Computed properties of Zr3PdAu5Al3 (Imm2)

Zr3PdAu5Al3 was built from ZrAu2Al (Fm-3m) by replacing 16.7% of the Au by Pd in an ordered pattern.

The geometry is from r2SCAN (500 eV cutoff) under symmetry constraints. Values from the machine-learned potential PET-OMAD-S follow a separate relaxation.

Computing times, on virtual CPUs of a shared AMD EPYC server
Method | k-points | One run
r2SCAN | 9×9×9 | 3.7 min on 2 CPUs
r2SCAN+SOC | 9×9×9 | 2.8 min on 6 CPUs
HSE03 | 9×9×9 | 2.1 min on 16 CPUs
PET-OMAD-S | n/a | under 1 s on 1 CPU
One run is the wall time to compute the 12-atom cell from scratch, at fixed geometry with those k-points, plus any analysis of its bands, orbitals and charges, which differs between methods.

The density of states is a broadened average over interpolated bands, and can be 20% or more from the value at the Fermi level itself. The k-mesh alone changes the proportions of a cell here by 3.0%, so axial ratios and single lattice constants are uncertain by about that much.

data_Zr3PdAu5Al3
_symmetry_space_group_name_H-M 'Imm2'
_symmetry_Int_Tables_number 44
_cell_length_a 4.624
_cell_length_b 14.029
_cell_length_c 6.594
_cell_angle_alpha 90
_cell_angle_beta 90
_cell_angle_gamma 90
loop_
_atom_site_label
_atom_site_fract_x
_atom_site_fract_y
_atom_site_fract_z
Al1 0 0 0.4949
Al2 0 0.3379 0.506
Zr1 0 0 0.9915
Zr2 0 0.3306 0.0033
Pd1 0.5 0 0.2486
Au1 0 0.1697 0.7521
Au2 0 0.5 0.2347
Au3 0 0.1556 0.2539

Property | Method and value
Formation energy (eV/atom) | r2SCAN gives −0.640, PET-OMAD-S gives −0.625
Volume per atom (Å³) | r2SCAN gives 17.82, PET-OMAD-S gives 17.45
Density of states within 0.4 eV of E_F (states/eV per atom) | r2SCAN gives 0.29

It has no band gap in r2SCAN. It has none in HSE03 either. The force field EAM disagrees on the volume per atom, giving 19.15 Å³.

At 0 K, r2SCAN finds no imaginary vibration at the zone centre, though PET-OMAD-S finds it unstable, with imaginary vibration in a supercell of 48 atoms (down to 27i cm⁻¹).